Tetragonal IrNiCuAl from first principles

This crystal was modelled from PtNiCuAl (P4mm; itself made from NiAl by substitution) by replacing Pt by Ir.

The geometry is from PBEsol (VASP, 500 eV cutoff) under symmetry constraints.

Computing times, on virtual CPUs of a shared server
Method | k-points | Work | Runs | Total CPU time
PBEsol (VASP) | 13×13×7 | 5 cells of 4 atoms, relaxed | 45 | 71 min
SCAN (VASP) | 13×13×7 | 5 cells of 4 atoms, fixed geometry | 5 | 63 min
This crystal was computed as one of a series. A total includes any relaxation, mostly from another method's geometry, and further runs for band edges, spin states, other properties or references, whose cells and meshes can differ.

A machine-learned potential finds that this structure, once disturbed, distorts and gains at least 36 meV per atom. The density of states is a broadened average over interpolated bands, and can be 20% or more from the value at the Fermi level itself. The properties listed below are for a state with no moment on Ni. The Fermi velocity is from interpolated bands, which at times puts it 10 to 20% too low.

Tetragonal, P4mm (No. 99), with a = 2.926 Å, c = 5.724 Å
Al 1b (1/2, 1/2, 0.258)
Ni 1a (0, 0, 0.481)
Cu 1a (0, 0, 0.014)
Ir 1b (1/2, 1/2, 0.747)

Property | PBEsol
Formation energy (eV/atom) | −0.185
Volume per atom (Å³) | 12.25
Density of states at E_F (states/eV per atom) | 0.67
Mean Fermi velocity (10⁵ m/s) | 3.2

It has no band gap in PBEsol, and the states at the Fermi level are mainly Ir d and Ni d. The machine-learned potential MACE-MPA-0 has no result, as it relaxes the crystal to another structure.